Relaxed structures: Hf5CN4

One point defect at a time was put into Hf5CN4: N vacancy (site 1 of 2); Hf vacancy (site 3 of 3); N interstitial. The perfect cell has 30 atoms. Its lattice was held, and the atoms relaxed.

A neutral N vacancy (site 1 of 2) in Hf5CN4 (R-3m), 30-atom cell, relaxed in PBE (VASP):
29
Lattice="4.8371 2.7927 0 4.8371 -2.7927 0 0 1.8618 -13.1559" pbc="T T T"
Hf 0 1.858 -13.132
N 3.223 0.002 -11.852
N 6.451 0.002 -11.852
N 4.837 2.787 -11.848
Hf 1.659 0.906 -10.557
Hf 8.015 0.906 -10.557
Hf 4.837 0.985 -10.555
N 3.224 1.863 -9.254
N 6.45 1.863 -9.254
Hf 3.159 0.036 -7.875
Hf 6.515 0.036 -7.875
Hf 4.837 2.719 -7.877
C 1.611 0.931 -6.582
C 4.837 0.931 -6.584
C 8.063 0.931 -6.582
Hf 4.837 -0.931 -5.309
Hf 3.226 1.862 -5.261
Hf 6.449 1.862 -5.261
N 3.23 -0.004 -3.893
N 6.444 -0.004 -3.893
N 4.837 2.798 -3.888
Hf 1.61 0.934 -2.606
Hf 4.837 0.927 -2.606
Hf 8.064 0.934 -2.606
N 4.837 -0.943 -1.309
N 3.235 1.87 -1.315
N 6.44 1.87 -1.315
Hf 3.225 0 0
Hf 6.449 0 0

A neutral Hf vacancy (site 3 of 3) in Hf5CN4 (R-3m), 30-atom cell, relaxed in PBE (VASP):
{"group": "C2/m", "cell": {"a": 5.585, "b": 9.674, "c": 13.287, "beta": 98.05}, "sites": [["C", "2d", 0, 0.5, 0.5], ["C", "4h", 0, 0.1662, 0.5], ["Hf", "4g", 0, 0.3338, 0], ["Hf", "4i", 0.1119, 0.5, 0.8054], ["Hf", "4i", 0.1984, 0, 0.6002], ["Hf", "8j", 0.0967, 0.1615, 0.8058], ["Hf", "8j", 0.2006, 0.3339, 0.5995], ["N", "4i", 0.0987, 0, 0.2971], ["N", "4i", 0.1888, 0.5, 0.1025], ["N", "8j", 0.0985, 0.3335, 0.2943], ["N", "8j", 0.2072, 0.1729, 0.1026]]}

A neutral N interstitial in Hf5CN4 (R-3m), 30-atom cell, relaxed in PBE (VASP):
31
Lattice="4.8371 2.7927 0 4.8371 -2.7927 0 0 1.8618 -13.1559" pbc="T T T"
N 3.223 0.001 -11.889
N 6.45 -0.003 -11.886
N 4.839 2.794 -11.889
Hf 1.612 0.936 -10.603
Hf 4.841 0.928 -10.62
Hf 8.058 0.928 -10.62
N 4.84 -0.932 -9.335
N 3.222 1.86 -9.335
N 6.45 1.865 -9.336
Hf 3.237 -0.006 -7.989
Hf 6.45 0.016 -7.987
Hf 4.825 2.787 -7.989
C 1.612 0.936 -6.727
C 4.837 0.933 -6.669
C 8.062 0.933 -6.669
Hf 4.705 -0.853 -5.313
N 1.612 0.93 -5.292
Hf 6.45 1.709 -5.31
Hf 3.357 1.94 -5.313
N 3.331 -0.065 -3.804
N 6.45 0.127 -3.805
N 4.731 2.727 -3.804
Hf 1.612 0.931 -2.748
Hf 4.836 0.928 -2.576
Hf 8.063 0.928 -2.576
N 4.866 -0.949 -1.339
N 3.196 1.844 -1.339
N 6.45 1.894 -1.34
Hf 0.013 0.007 -0.025
Hf 3.212 0.007 -0.025
Hf 6.45 -0.017 -0.026
